Relaxed structures: Pb2SeTe

In Pb2SeTe, a fraction x of the Pb atoms was replaced by Sn. Every composition used one cell of 8 atoms with 4 of these sites, and the atoms and the lattice relaxed.

Pb2SeTe (Pmm2), relaxed in r2SCAN (our DFT code):
{"group": "Pmm2", "cell": {"a": 4.493, "b": 6.357, "c": 4.591}, "sites": [["Pb", "1a", 0, 0, 0.004], ["Pb", "1d", 0.5, 0.5, 0.446], ["Se", "1c", 0.5, 0, 0.4274], ["Te", "1b", 0, 0.5, 0.9297]]}

Pb2SeTe (Pmm2), relaxed in PBEsol (our DFT code):
{"group": "Pmm2", "cell": {"a": 4.445, "b": 6.271, "c": 4.488}, "sites": [["Pb", "1a", 0, 0, 0.9929], ["Pb", "1d", 0.5, 0.5, 0.4424], ["Se", "1c", 0.5, 0, 0.4389], ["Te", "1b", 0, 0.5, 0.9329]]}

Pb2SeTe (Pmm2), relaxed in SCAN+rVV10 (VASP):
{"group": "Pmm2", "cell": {"a": 4.449, "b": 6.296, "c": 4.555}, "sites": [["Pb", "1a", 0, 0, 0.0027], ["Pb", "1d", 0.5, 0.5, 0.4502], ["Se", "1c", 0.5, 0, 0.4277], ["Te", "1b", 0, 0.5, 0.9264]]}

Pb2SeTe (Pmm2), relaxed in r2SCAN+rVV10+SOC (our DFT code):
{"group": "Pmm2", "cell": {"a": 4.451, "b": 6.303, "c": 4.547}, "sites": [["Pb", "1a", 0, 0, 0.0022], ["Pb", "1d", 0.5, 0.5, 0.4486], ["Se", "1c", 0.5, 0, 0.4296], ["Te", "1b", 0, 0.5, 0.9267]]}

SnPb3Se2Te2 (Fmm2), relaxed in PBEsol (our DFT code):
{"group": "Fmm2", "cell": {"a": 8.848, "b": 12.458, "c": 8.971}, "sites": [["Pb", "4a", 0, 0, 0.5085], ["Pb", "8b", 0.25, 0.25, 0.2772], ["Se", "8d", 0.2394, 0, 0.7857], ["Sn", "4a", 0, 0, 0.9951], ["Te", "8c", 0, 0.2471, 0.0318]]}

SnPb3Se2Te2 (Fmm2), relaxed in SCAN+rVV10 (VASP):
{"group": "Fmm2", "cell": {"a": 8.844, "b": 12.53, "c": 9.123}, "sites": [["Pb", "4a", 0, 0, 0.5011], ["Pb", "8b", 0.25, 0.25, 0.2722], ["Se", "8d", 0.2389, 0, 0.7919], ["Sn", "4a", 0, 0, 0.9949], ["Te", "8c", 0, 0.248, 0.0343]]}

SnPb3Se2Te2 (Fmm2), relaxed in r2SCAN+rVV10+SOC (our DFT code):
{"group": "Fmm2", "cell": {"a": 8.858, "b": 12.534, "c": 9.1}, "sites": [["Pb", "4a", 0, 0, 0.5032], ["Pb", "8b", 0.25, 0.25, 0.2746], ["Se", "8d", 0.2373, 0, 0.7907], ["Sn", "4a", 0, 0, 0.9927], ["Te", "8c", 0, 0.2473, 0.0332]]}

SnPbSeTe (C2), relaxed in r2SCAN (our DFT code):
{"group": "C2", "cell": {"a": 8.883, "b": 9.128, "c": 7.69, "beta": 125.14}, "sites": [["Pb", "2a", 0, 0.5012, 0], ["Pb", "2b", 0, 0.2747, 0.5], ["Se", "4c", 0.2338, 0.7899, 0.9928], ["Sn", "2a", 0, 0.9912, 0], ["Sn", "2b", 0, 0.7705, 0.5], ["Te", "4c", 0.2487, 0.5378, 0.5045]]}

SnPbSeTe (C2), relaxed in PBEsol (our DFT code):
{"group": "C2", "cell": {"a": 8.797, "b": 8.865, "c": 7.6, "beta": 125.34}, "sites": [["Pb", "2a", 0, 0.5093, 0], ["Pb", "2b", 0, 0.2774, 0.5], ["Se", "4c", 0.2359, 0.7827, 0.9915], ["Sn", "2a", 0, 0.9972, 0], ["Sn", "2b", 0, 0.7775, 0.5], ["Te", "4c", 0.2484, 0.0331, 0.4944]]}

SnPbSeTe (C2), relaxed in SCAN+rVV10 (VASP):
{"group": "C2", "cell": {"a": 8.781, "b": 9.07, "c": 7.624, "beta": 125.13}, "sites": [["Pb", "2a", 0, 0.5003, 0], ["Pb", "2b", 0, 0.2285, 0.5], ["Se", "4c", 0.2428, 0.2109, 0.0065], ["Sn", "2a", 0, 0.0059, 0], ["Sn", "2b", 0, 0.7288, 0.5], ["Te", "4c", 0.2436, 0.9609, 0.4957]]}

SnPbSeTe (C2), relaxed in r2SCAN+rVV10+SOC (our DFT code):
{"group": "C2", "cell": {"a": 8.815, "b": 8.995, "c": 7.624, "beta": 125.09}, "sites": [["Pb", "2a", 0, 0.5041, 0], ["Pb", "2b", 0, 0.2739, 0.5], ["Se", "4c", 0.2329, 0.7877, 0.9902], ["Sn", "2a", 0, 0.9937, 0], ["Sn", "2b", 0, 0.7744, 0.5], ["Te", "4c", 0.2497, 0.5357, 0.5054]]}

Sn3PbSe2Te2 (Fmm2), relaxed in PBEsol (our DFT code):
{"group": "Fmm2", "cell": {"a": 8.707, "b": 12.307, "c": 8.895}, "sites": [["Pb", "4a", 0, 0, 0.7754], ["Se", "8c", 0, 0.2462, 0.2879], ["Sn", "4a", 0, 0, 0.2768], ["Sn", "8b", 0.25, 0.25, 0.0007], ["Te", "8d", 0.2483, 0, 0.0318]]}

Sn3PbSe2Te2 (Fmm2), relaxed in SCAN+rVV10 (VASP):
{"group": "Fmm2", "cell": {"a": 8.68, "b": 12.4, "c": 9.119}, "sites": [["Pb", "4a", 0, 0, 0.7697], ["Se", "8c", 0, 0.247, 0.2964], ["Sn", "4a", 0, 0, 0.2647], ["Sn", "8b", 0.25, 0.25, 0.498], ["Te", "8d", 0.2475, 0, 0.0348]]}

Sn3PbSe2Te2 (Fmm2), relaxed in r2SCAN+rVV10+SOC (our DFT code):
{"group": "Fmm2", "cell": {"a": 8.707, "b": 12.401, "c": 9.054}, "sites": [["Pb", "4a", 0, 0, 0.7714], ["Se", "8c", 0, 0.2455, 0.2938], ["Sn", "4a", 0, 0, 0.2734], ["Sn", "8b", 0.25, 0.25, 0.4969], ["Te", "8d", 0.2468, 0, 0.0333]]}

Sn2SeTe (Pmm2), relaxed in r2SCAN (our DFT code):
{"group": "Pmm2", "cell": {"a": 4.354, "b": 6.208, "c": 4.526}, "sites": [["Se", "1c", 0.5, 0, 0.4144], ["Sn", "1a", 0, 0, 0.0078], ["Sn", "1d", 0.5, 0.5, 0.4585], ["Te", "1b", 0, 0.5, 0.9264]]}

Sn2SeTe (Pmm2), relaxed in PBEsol (our DFT code):
{"group": "Pmm2", "cell": {"a": 4.32, "b": 6.116, "c": 4.392}, "sites": [["Se", "1c", 0.5, 0, 0.432], ["Sn", "1a", 0, 0, 0.9948], ["Sn", "1d", 0.5, 0.5, 0.4459], ["Te", "1b", 0, 0.5, 0.9344]]}

Sn2SeTe (Pmm2), relaxed in SCAN+rVV10 (VASP):
{"group": "Pmm2", "cell": {"a": 4.311, "b": 6.174, "c": 4.513}, "sites": [["Se", "1c", 0.5, 0, 0.4154], ["Sn", "1a", 0, 0, 0.0069], ["Sn", "1d", 0.5, 0.5, 0.4623], ["Te", "1b", 0, 0.5, 0.9225]]}

Sn2SeTe (Pmm2), relaxed in r2SCAN+rVV10+SOC (our DFT code):
{"group": "Pmm2", "cell": {"a": 4.335, "b": 6.168, "c": 4.46}, "sites": [["Se", "1c", 0.5, 0, 0.4205], ["Sn", "1a", 0, 0, 0.0031], ["Sn", "1d", 0.5, 0.5, 0.4532], ["Te", "1b", 0, 0.5, 0.9303]]}
